HfZrGa6 (I4mm)

This crystal was modelled from HfZrAl6 (I4mm; itself made from ZrAl3 by substitution) by replacing Al by Ga.

The geometry is from PBEsol (VASP, 450 eV cutoff) under symmetry constraints. Values from the machine-learned potential PET-OMat-S follow a separate relaxation.

Computing times, on virtual CPUs of a shared server
Method | k-points | One run
PBEsol (VASP) | 9×9×9 | 4.6 min on 1 CPU
PET-OMat-S | n/a | under 1 s on 1 CPU
One run is the wall time to compute the 8-atom cell from scratch, at fixed geometry with those k-points, plus any analysis of its bands, orbitals and charges, which differs between methods.

The density of states is a broadened average over interpolated bands, and can be 20% or more from the value at the Fermi level itself.

data_HfZrGa6
_symmetry_space_group_name_H-M 'I4mm'
_symmetry_Int_Tables_number 107
_cell_length_a 3.92
_cell_length_b 3.92
_cell_length_c 17.257
_cell_angle_alpha 90
_cell_angle_beta 90
_cell_angle_gamma 90
loop_
_atom_site_label
_atom_site_fract_x
_atom_site_fract_y
_atom_site_fract_z
Ga1 0 0.5 0.0008
Ga2 0 0.5 0.2492
Ga3 0 0 0.6234
Ga4 0 0 0.3762
Zr1 0 0 0.8814
Hf1 0 0 0.1189

Formation energy (eV/atom): PBEsol gives −0.500, PET-OMat-S gives −0.418
Volume per atom (Å³): PBEsol gives 16.57, PET-OMat-S gives 17.44
Bulk modulus (GPa): PET-OMat-S gives 93
Density of states at E_F (states/eV per atom): PBEsol gives 0.23

It has no band gap in PBEsol, and the states at the Fermi level are mainly Ga p, Zr d and Hf d.

At 0 K, PET-OMat-S finds no imaginary vibration in a supercell of 32 atoms.